Relaxed structures: In7NP6

In In7NP6, every P atom was replaced by As or Sb. Each began in the structure of In7NP6, and the atoms and the lattice relaxed within its symmetry.

In7NAs6 (R3m), relaxed in PBEsol (VASP):
{"group": "R3m", "cell": {"a": 4.202, "c": 72.268}, "sites": [["As", "3a", 0, 0, 0.0346], ["As", "3a", 0, 0, 0.1829], ["As", "3a", 0, 0, 0.3186], ["As", "3a", 0, 0, 0.4668], ["As", "3a", 0, 0, 0.6026], ["As", "3a", 0, 0, 0.7507], ["In", "3a", 0, 0, 0.1467], ["In", "3a", 0, 0, 0.2821], ["In", "3a", 0, 0, 0.4305], ["In", "3a", 0, 0, 0.566], ["In", "3a", 0, 0, 0.7144], ["In", "3a", 0, 0, 0.863], ["In", "3a", 0, 0, 0.9982], ["N", "3a", 0, 0, 0.8929]]}

In7NSb6 (R3m), unstable to distortion according to a learned potential, relaxed in PBEsol (VASP):
{"group": "R3m", "cell": {"a": 4.474, "c": 77.096}, "sites": [["In", "3a", 0, 0, 0.1476], ["In", "3a", 0, 0, 0.2813], ["In", "3a", 0, 0, 0.431], ["In", "3a", 0, 0, 0.5646], ["In", "3a", 0, 0, 0.7144], ["In", "3a", 0, 0, 0.8649], ["In", "3a", 0, 0, 0.9979], ["N", "3a", 0, 0, 0.8926], ["Sb", "3a", 0, 0, 0.0344], ["Sb", "3a", 0, 0, 0.1838], ["Sb", "3a", 0, 0, 0.3179], ["Sb", "3a", 0, 0, 0.4673], ["Sb", "3a", 0, 0, 0.6015], ["Sb", "3a", 0, 0, 0.7509]]}

In7NAs6 (R3m), held on the lattice of In7NP6, relaxed in r2SCAN (VASP):
{"group": "R3m", "cell": {"a": 4.091, "c": 70.182}, "sites": [["As", "3a", 0, 0, 0.0345], ["As", "3a", 0, 0, 0.183], ["As", "3a", 0, 0, 0.3184], ["As", "3a", 0, 0, 0.4668], ["As", "3a", 0, 0, 0.6024], ["As", "3a", 0, 0, 0.7507], ["In", "3a", 0, 0, 0.1467], ["In", "3a", 0, 0, 0.282], ["In", "3a", 0, 0, 0.4305], ["In", "3a", 0, 0, 0.566], ["In", "3a", 0, 0, 0.7144], ["In", "3a", 0, 0, 0.863], ["In", "3a", 0, 0, 0.9982], ["N", "3a", 0, 0, 0.8935]]}

In7NAs6 (R3m), held on the lattice of In7NP6, relaxed in PBEsol (VASP):
{"group": "R3m", "cell": {"a": 4.072, "c": 69.937}, "sites": [["As", "3a", 0, 0, 0.0344], ["As", "3a", 0, 0, 0.183], ["As", "3a", 0, 0, 0.3183], ["As", "3a", 0, 0, 0.4668], ["As", "3a", 0, 0, 0.6023], ["As", "3a", 0, 0, 0.7506], ["In", "3a", 0, 0, 0.1468], ["In", "3a", 0, 0, 0.2819], ["In", "3a", 0, 0, 0.4306], ["In", "3a", 0, 0, 0.5658], ["In", "3a", 0, 0, 0.7144], ["In", "3a", 0, 0, 0.8632], ["In", "3a", 0, 0, 0.9981], ["N", "3a", 0, 0, 0.8937]]}
